Crystal record: Hf4NbSe5Te5 (P3m1)

This crystal was derived from Hf4TaSe5Te5 (P3m1; itself made from HfSe2 by substitution) by replacing Ta by Nb.

We optimised the atoms and lattice with plane-wave r2SCAN+rVV10 in VASP, keeping the symmetry. We then ran the hybrid HSE06 (VASP) on the result. For comparison we relaxed it with rev-vdW-DF2 (VASP).

Computing times, on virtual CPUs of a shared Intel Xeon server
Method | k-points | One run
r2SCAN+rVV10 (VASP) | 9×9×1 | 4.9 min on 8 CPUs
rev-vdW-DF2 (VASP) | 9×9×1 | 2 min on 16 CPUs
r2SCAN-L (VASP) | 9×9×1 | 6.6 min on 2 CPUs
HSE06 (VASP) | 8×8×1 | 27 min on 16 CPUs
One run is the wall time to compute the 15-atom cell from scratch, at fixed geometry with those k-points, plus any analysis of its bands, orbitals and charges, which differs between methods. HSE06 (VASP) takes its exact exchange from every second k-point along each axis.

HSE06 tends to make a metal's bands too wide and its moments too large, so a GGA is often nearer to measurement. The density of states is a broadened average over interpolated bands, and can be 20% or more from the value at the Fermi level itself. The k-mesh alone can make changes of about 3% in the density of states, so its trend here is hardly resolved.

The crystal is trigonal, P3m1 (No. 156), with a = 3.807 Å, c = 32.636 Å. Its sites are Se 1c (2/3, 1/3, 0.1488), 1b (1/3, 2/3, 0.0542), 1c (2/3, 1/3, 0.3500), 1c (2/3, 1/3, 0.5511), 1c (2/3, 1/3, 0.7489); Te 1b (1/3, 2/3, 0.2511), 1b (1/3, 2/3, 0.4523), 1b (1/3, 2/3, 0.6535), 1c (2/3, 1/3, 0.9519), 1b (1/3, 2/3, 0.8492); Hf 1a (0, 0, 0.0086), 1a (0, 0, 0.1943), 1a (0, 0, 0.3955), 1a (0, 0, 0.5967); Nb 1a (0, 0, 0.7940).

Formation energy (eV/atom): r2SCAN+rVV10 gives −1.133, rev-vdW-DF2 gives −0.971
Volume per atom (Å³): r2SCAN+rVV10 gives 27.31, rev-vdW-DF2 gives 26.68
Density of states within 0.4 eV of E_F (states/eV per atom): r2SCAN+rVV10 gives 0.29, HSE06 gives 0.18, rev-vdW-DF2 gives 0.35

It has no band gap in r2SCAN+rVV10, and the states at the Fermi level are mainly Nb d and Hf d. It has none in HSE06 either.